Computed properties of Mn2Co2SiGe (Pmn21)

Mn2Co2SiGe was modelled from MnCoSi (Pnma) by replacing 50% of the Si by Ge in an ordered pattern.

How was it computed?
Structure relaxed by r2SCAN in the program VASP. Also run on that structure: GAM (VASP). Relaxed separately: PBEsol (VASP) and the machine-learned potential PET-OMat-S.

Computing times, on virtual CPUs of a shared AMD EPYC server
Method | k-points | One run
r2SCAN (VASP) | 6×9×5 | not given
r2SCAN (GPAW) | 6×9×5 | 13 min on 8 CPUs
PBEsol (VASP) | 6×9×5 | not given
GAM (VASP) | 6×9×5 | not given
PET-OMat-S | n/a | under 1 s on 1 CPU
PBEsol+DMFT (w2dynamics) | 10×6×6 | not given
One run is the wall time to compute the 12-atom cell from scratch, at fixed geometry with those k-points, plus any analysis of its bands, orbitals and charges, which differs between methods. DMFT's k-points and times are for primitive cells, which can have fewer atoms, and one run covers its bands and all the iterations of its loop.

r2SCAN tends to overstate a metal's moments. The formation energy's elemental references include antiferromagnetic fcc Mn. GAM is a nonseparable gradient functional of the Minnesota family, made for molecules, including those with transition metals. The density of states is a broadened average over interpolated bands, and can be 20% or more from the value at the Fermi level itself. The spins were started parallel, and another order may lie lower. The k-mesh alone can make changes of about 3% in the density of states, so its trend here is hardly resolved. A review of the runs doubts the density of states, as the average over energy may be far from the value at the Fermi level itself, and can even change the other way.

Where are the atoms?
Orthorhombic, Pmn21 (No. 31), with a = 3.760 Å, b = 5.861 Å, c = 6.816 Å
Ge 2a (0, 0.022, 0.121)
Si 2a (0, 0.525, 0.380)
Mn 2a (0, 0.758, 0.811), 2a (0, 0.273, 0.689)
Co 2a (0, 0.902, 0.442), 2a (0, 0.419, 0.058)

What is known of its stability?
At 0 K, PET-OMat-S finds no imaginary vibration in a supercell of 24 atoms.

What does the calculation predict?
Property | r2SCAN | PBEsol | PET-OMat-S | GAM
Formation energy (eV/atom) | −0.370 | −0.349 | −0.343 | n/a
Spin moment per atom (μB) | 1.33 | 1.15 | n/a | 1.31
Volume per atom (Å³) | 12.52 | 11.91 | 12.46 | n/a
Bulk modulus (GPa) | n/a | n/a | 157 | n/a
Density of states within 0.4 eV of E_F (states/eV per atom) | 0.30 | 0.68 | n/a | 0.48

It has no band gap in r2SCAN, and the states at the Fermi level are mainly Co d and Mn d. Dynamical mean-field theory (PBEsol+DMFT in w2dynamics; U = 7.3 eV and J = 0.88 eV on Co d; U = 6 eV and J = 0.76 eV on Mn d) describes the paramagnet at 600 K. Such results depend on U and J. The paramagnet is a bad metal, in which d electrons of Mn scatter too strongly to form quasiparticles, so it has no mass enhancement. It has unscreened d moments of up to 3.1 μB.